Relaxed structures: Au6Ag5Ge

Films of Au6Ag5Ge with (001) faces were cut to different thicknesses. Each has the bulk's composition, and bare surfaces. Indices refer to the conventional cell of the ordered crystal (Immm). The in-plane lattice was held at the bulk's, and all atoms relaxed.

Au6Ag5Ge (Immm), relaxed in PBEsol:
{"group": "Immm", "cell": {"a": 4.063, "b": 8.175, "c": 12.191}, "sites": [["Ag", "2a", 0, 0, 0], ["Ag", "4i", 0, 0, 0.3321], ["Ag", "4j", 0, 0.5, 0.3352], ["Au", "4h", 0, 0.248, 0.5], ["Au", "8l", 0, 0.2511, 0.1669], ["Ge", "2d", 0, 0.5, 0]]}

The (001) surface of Au6Ag5Ge (Immm), 6.1 Å film, relaxed in r2SCAN:
12
Lattice="4.1388 0 0 0 8.1659 0 0 0 17.0945" pbc="T T F"
Ag 0 0 6.334
Ag 0 4.083 6.513
Au 2.069 1.982 6.588
Au 2.069 6.184 6.588
Ge 2.069 0 8.547
Au 0 1.999 8.547
Ag 2.069 4.083 8.547
Au 0 6.167 8.547
Au 2.069 1.982 10.506
Au 2.069 6.184 10.506
Ag 0 4.083 10.582
Ag 0 0 10.76

The (001) surface of Au6Ag5Ge (Immm), 6.1 Å film, relaxed in PBEsol:
12
Lattice="4.0629 0 0 0 8.175 0 0 0 17.0945" pbc="T T F"
Ag 0 0 6.427
Ag 0 4.088 6.533
Au 2.031 1.993 6.61
Au 2.031 6.182 6.61
Ge 2.031 0 8.547
Au 0 2.036 8.547
Ag 2.031 4.088 8.547
Au 0 6.139 8.547
Au 2.031 1.993 10.485
Au 2.031 6.182 10.485
Ag 0 4.088 10.561
Ag 0 0 10.668

The (001) surface of Au6Ag5Ge (Immm), 12.2 Å film, relaxed in r2SCAN:
24
Lattice="4.1388 0 0 0 8.1659 0 0 0 23.1904" pbc="T T F"
Ag 0 0 6.338
Ag 0 4.083 6.429
Au 2.069 2.033 6.534
Au 2.069 6.133 6.534
Ge 2.069 0 8.315
Au 0 2.026 8.537
Ag 2.069 4.083 8.497
Au 0 6.14 8.537
Ag 0 4.083 10.543
Ag 0 0 10.59
Au 2.069 2.018 10.566
Au 2.069 6.148 10.566
Ag 2.069 0 12.648
Au 0 2.065 12.624
Ag 2.069 4.083 12.6
Au 0 6.101 12.624
Ag 0 0 14.693
Au 2.069 2.057 14.654
Au 2.069 6.109 14.654
Ge 0 4.083 14.875
Au 0 2.05 16.656
Au 0 6.116 16.656
Ag 2.069 0 16.761
Ag 2.069 4.083 16.852

The (001) surface of Au6Ag5Ge (Immm), 12.2 Å film, relaxed in PBEsol:
24
Lattice="4.0629 0 0 0 8.175 0 0 0 23.1904" pbc="T T F"
Ag 0 0 6.456
Ag 0 4.088 6.522
Au 2.031 2.028 6.617
Au 2.031 6.147 6.617
Ge 2.031 0 8.425
Ag 2.031 4.088 8.549
Au 0 2.048 8.58
Au 0 6.127 8.58
Ag 0 0 10.571
Au 2.031 2.03 10.587
Ag 0 4.088 10.572
Au 2.031 6.145 10.587
Ag 2.031 0 12.618
Au 0 2.058 12.603
Ag 2.031 4.088 12.619
Au 0 6.117 12.603
Ag 0 0 14.641
Au 2.031 2.04 14.611
Au 2.031 6.135 14.611
Ge 0 4.088 14.766
Au 0 2.06 16.574
Au 0 6.115 16.574
Ag 2.031 0 16.668
Ag 2.031 4.088 16.735

The (001) surface of Au6Ag5Ge (Immm), 18.3 Å film, relaxed in r2SCAN:
36
Lattice="4.1388 0 0 0 8.1659 0 0 0 29.2862" pbc="T T F"
Ag 0 0 6.284
Ag 0 4.083 6.406
Au 2.069 2.04 6.496
Au 2.069 6.126 6.496
Ge 2.069 0 8.254
Au 0 2.006 8.491
Ag 2.069 4.083 8.469
Au 0 6.16 8.491
Ag 0 0 10.549
Au 2.069 2.022 10.525
Ag 0 4.083 10.49
Au 2.069 6.144 10.525
Ag 2.069 4.083 12.541
Ag 2.069 0 12.612
Au 0 2.056 12.58
Au 0 6.11 12.58
Ag 0 0 14.643
Au 2.069 2.072 14.643
Ge 0 4.083 14.643
Au 2.069 6.094 14.643
Ag 2.069 0 16.674
Au 0 2.056 16.706
Ag 2.069 4.083 16.745
Au 0 6.11 16.706
Ag 0 0 18.737
Au 2.069 2.022 18.762
Ag 0 4.083 18.796
Au 2.069 6.144 18.762
Au 0 2.006 20.796
Ag 2.069 4.083 20.818
Au 0 6.16 20.796
Ge 2.069 0 21.032
Au 2.069 2.04 22.79
Au 2.069 6.126 22.79
Ag 0 4.083 22.881
Ag 0 0 23.002

The (001) surface of Au6Ag5Ge (Immm), 18.3 Å film, relaxed in PBEsol:
36
Lattice="4.0629 0 0 0 8.175 0 0 0 29.2862" pbc="T T F"
Ag 0 0 6.44
Ag 0 4.088 6.533
Au 2.031 2.029 6.619
Au 2.031 6.146 6.619
Ge 2.031 0 8.409
Au 0 2.037 8.581
Ag 2.031 4.088 8.56
Au 0 6.138 8.581
Ag 0 0 10.574
Au 2.031 2.028 10.592
Ag 0 4.088 10.571
Au 2.031 6.147 10.592
Ag 2.031 0 12.628
Au 0 2.049 12.61
Ag 2.031 4.088 12.602
Au 0 6.126 12.61
Ag 0 0 14.643
Au 2.031 2.052 14.643
Ge 0 4.088 14.643
Au 2.031 6.123 14.643
Ag 2.031 0 16.658
Au 0 2.049 16.676
Ag 2.031 4.088 16.684
Au 0 6.126 16.676
Ag 0 0 18.712
Au 2.031 2.028 18.694
Ag 0 4.088 18.715
Au 2.031 6.147 18.694
Au 0 2.037 20.705
Ag 2.031 4.088 20.726
Au 0 6.138 20.705
Ge 2.031 0 20.878
Au 2.031 2.029 22.667
Au 2.031 6.146 22.667
Ag 0 0 22.846
Ag 0 4.088 22.754
